Magnetic moments of Mg3CrO5 (P4/nmm)

The starting structure is that of Cd3SiO5 (P4/nmm), with Si replaced by Cr, and Cd replaced by Mg.

VASP relaxed the atoms and the lattice in PBE+U, with PBE PAW potentials (O, Mg, Cr_pv), a 520 eV cutoff, Gaussian smearing of 0.05 eV, U = 3.7 eV on Cr d and 4×4×5 k-points along the computed cell's own vectors. r2SCAN was run once at that geometry, with no U, from the same starting spins. Its potential for Cr has the 3p shell in the core. The spins are collinear and spin–orbit coupling is left out, so no moment has an orbital part. An atom's moment is the part within a sphere round it, so the atoms' moments needn't add up to the cell's. In a test, such moments on V to Ni lay typically 0.2 to 0.4 μB from measured ordered moments. In a test, a search of spin orders like the one below ended with antiparallel spins for three in four known antiferromagnets, and with parallel ones for seven in eight ferromagnets.

Computing times, on virtual CPUs of a shared server
Method | k-points | Work | Runs | Total CPU time
PBE+U (VASP) | 4×4×5 | 1 cell of 18 atoms, relaxed | 3 | 20 min
r2SCAN (VASP) | 4×4×5 | 1 cell of 18 atoms, fixed geometry | 1 | 18 min
A total includes any relaxation, mostly from another method's geometry, and further runs for band edges, spin states, other properties or references, whose cells and meshes can differ.

A machine-learned potential finds that the relaxed structure, once disturbed, distorts and gains about 25 meV per atom or more. The PBE+U formation energy is against the pure elements, each relaxed by the same method but with no U on Cr. It includes the fitted corrections of Wang et al. (2021) that the Materials Project uses: −0.687 eV for each O and −1.999 eV for each Cr. In a test on known compounds, such values lay typically 0.05 eV per atom from measured enthalpies, and over 0.18 in one case of ten. It doesn't show whether the crystal is stable against other compounds.

The crystal is tetragonal (P4/nmm). Its 18-atom cell in fractional coordinates:
a, b, c = 6.584, 6.584, 4.788 Å; α, β, γ = 90°, 90°, 90°
O 0 0.5 0.327
O 0.5 0 0.673
O 0.2921 0.5 0.7602
O 0.7079 0.5 0.7602
O 0 0.2079 0.7602
O 0 0.7921 0.7602
O 0.5 0.2921 0.2398
O 0.2079 0 0.2398
O 0.5 0.7079 0.2398
O 0.7921 0 0.2398
Mg 0 0.5 0.9164
Mg 0.5 0 0.0836
Mg 0.25 0.25 0.5
Mg 0.25 0.75 0.5
Mg 0.75 0.25 0.5
Mg 0.75 0.75 0.5
Cr 0 0 0
Cr 0.5 0.5 0

Spin moments in μB, in the same order of atoms:
PBE+U: −0.02 −0.02 −0.01 −0.01 −0.01 −0.01 −0.01 −0.01 −0.01 −0.01 0.00 0.00 0.00 0.00 0.00 0.00 2.00 2.00
r2SCAN: −0.02 −0.02 0.01 0.01 0.01 0.01 0.01 0.01 0.01 0.01 0.00 0.00 0.01 0.01 0.01 0.01 1.88 1.88

Net spin moment of the 18-atom cell: PBE+U gives 4.00 μB, r2SCAN gives 4.00 μB
Formation energy: PBE+U gives −2.605 eV/atom
Volume: PBE+U gives 11.53 Å³ per atom

In PBE+U the state given has parallel spins, and a gap at the computed k-points. Its spins started with sizes of 4 μB on Cr. The crystal was first relaxed from a start with parallel spins, and one other pattern of signs was then tried at that geometry. The first state is the one given. The other had antiparallel spins that cancel, and lay 2 meV per atom of Cr above it. So small a difference leaves the true order open. The relaxation kept the symmetry of the atoms and their starting spins. Any distortions of under 0.02 Å were then averaged out.